Relaxed structures: Mg2Ir5AlB2

In Mg2Ir5AlB2, one Ir atom in 20 (4-fold site) was replaced by Fe, Co or Pt. All runs used one cell of 40 atoms, in which the atoms and the lattice relaxed.

Fe substituting for Ir (4-fold site) in Mg2Ir5AlB2 (P4/mbm), 1 in 20, spin-polarized, relaxed in r2SCAN:
{"group": "Cmmm", "cell": {"a": 13.177, "b": 13.296, "c": 5.851}, "sites": [["Al", "8m", 0.25, 0.25, 0.2493], ["B", "8n", 0, 0.1248, 0.2501], ["B", "8o", 0.1243, 0.5, 0.2503], ["Fe", "2b", 0, 0.5, 0], ["Ir", "2a", 0, 0, 0], ["Ir", "2c", 0, 0.5, 0.5], ["Ir", "2d", 0, 0, 0.5], ["Ir", "8p", 0.1077, 0.1786, 0], ["Ir", "8p", 0.1705, 0.3924, 0], ["Ir", "8q", 0.1077, 0.1782, 0.5], ["Ir", "8q", 0.1766, 0.3922, 0.5], ["Mg", "8n", 0, 0.3212, 0.2524], ["Mg", "8o", 0.1784, 0, 0.2493]]}

Fe substituting for Ir (4-fold site) in Mg2Ir5AlB2 (P4/mbm), 1 in 20, spin-polarized, relaxed in PBEsol:
{"group": "Cmmm", "cell": {"a": 13.178, "b": 13.237, "c": 5.816}, "sites": [["Al", "8m", 0.25, 0.25, 0.2498], ["B", "8n", 0, 0.1256, 0.25], ["B", "8o", 0.1219, 0.5, 0.2469], ["Fe", "2b", 0, 0.5, 0], ["Ir", "2a", 0, 0, 0], ["Ir", "2c", 0, 0.5, 0.5], ["Ir", "2d", 0, 0, 0.5], ["Ir", "8p", 0.1078, 0.1785, 0], ["Ir", "8p", 0.172, 0.3924, 0], ["Ir", "8q", 0.1077, 0.1783, 0.5], ["Ir", "8q", 0.177, 0.3926, 0.5], ["Mg", "8n", 0, 0.3235, 0.2499], ["Mg", "8o", 0.1785, 0, 0.2493]]}

Co substituting for Ir (4-fold site) in Mg2Ir5AlB2 (P4/mbm), 1 in 20, relaxed in r2SCAN:
{"group": "Cmmm", "cell": {"a": 13.192, "b": 13.259, "c": 5.834}, "sites": [["Al", "8m", 0.25, 0.25, 0.2495], ["B", "8n", 0, 0.1259, 0.2501], ["B", "8o", 0.1222, 0.5, 0.2462], ["Co", "2b", 0, 0.5, 0], ["Ir", "2a", 0, 0, 0], ["Ir", "2c", 0, 0.5, 0.5], ["Ir", "2d", 0, 0, 0.5], ["Ir", "8p", 0.1077, 0.1786, 0], ["Ir", "8p", 0.1728, 0.393, 0], ["Ir", "8q", 0.1076, 0.1785, 0.5], ["Ir", "8q", 0.177, 0.3928, 0.5], ["Mg", "8n", 0, 0.3244, 0.2488], ["Mg", "8o", 0.1784, 0, 0.2496]]}

Co substituting for Ir (4-fold site) in Mg2Ir5AlB2 (P4/mbm), 1 in 20, relaxed in PBEsol:
{"group": "Cmmm", "cell": {"a": 13.172, "b": 13.228, "c": 5.814}, "sites": [["Al", "8m", 0.25, 0.25, 0.2497], ["B", "8n", 0, 0.1259, 0.2501], ["B", "8o", 0.122, 0.5, 0.2458], ["Co", "2b", 0, 0.5, 0], ["Ir", "2a", 0, 0, 0], ["Ir", "2c", 0, 0.5, 0.5], ["Ir", "2d", 0, 0, 0.5], ["Ir", "8p", 0.1078, 0.1785, 0], ["Ir", "8p", 0.173, 0.3928, 0], ["Ir", "8q", 0.1077, 0.1783, 0.5], ["Ir", "8q", 0.1769, 0.3927, 0.5], ["Mg", "8n", 0, 0.3246, 0.2487], ["Mg", "8o", 0.1783, 0, 0.2496]]}

Pt substituting for Ir (4-fold site) in Mg2Ir5AlB2 (P4/mbm), 1 in 20, relaxed in r2SCAN:
{"group": "Cmmm", "cell": {"a": 13.262, "b": 13.302, "c": 5.848}, "sites": [["Al", "8m", 0.25, 0.25, 0.2494], ["B", "8n", 0, 0.1253, 0.2501], ["B", "8o", 0.1306, 0.5, 0.2529], ["Ir", "2a", 0, 0, 0], ["Ir", "2c", 0, 0.5, 0.5], ["Ir", "2d", 0, 0, 0.5], ["Ir", "8p", 0.1072, 0.1788, 0], ["Ir", "8p", 0.1775, 0.3926, 0], ["Ir", "8q", 0.1073, 0.1786, 0.5], ["Ir", "8q", 0.178, 0.3922, 0.5], ["Mg", "8n", 0, 0.3217, 0.2518], ["Mg", "8o", 0.1758, 0, 0.25], ["Pt", "2b", 0, 0.5, 0]]}

Pt substituting for Ir (4-fold site) in Mg2Ir5AlB2 (P4/mbm), 1 in 20, relaxed in PBEsol:
{"group": "Cmmm", "cell": {"a": 13.237, "b": 13.276, "c": 5.827}, "sites": [["Al", "8m", 0.25, 0.25, 0.2494], ["B", "8n", 0, 0.1256, 0.2501], ["B", "8o", 0.1302, 0.5, 0.2528], ["Ir", "2a", 0, 0, 0], ["Ir", "2c", 0, 0.5, 0.5], ["Ir", "2d", 0, 0, 0.5], ["Ir", "8p", 0.1075, 0.1784, 0], ["Ir", "8p", 0.1773, 0.3924, 0], ["Ir", "8q", 0.1076, 0.1781, 0.5], ["Ir", "8q", 0.1778, 0.3919, 0.5], ["Mg", "8n", 0, 0.3218, 0.2517], ["Mg", "8o", 0.176, 0, 0.25], ["Pt", "2b", 0, 0.5, 0]]}
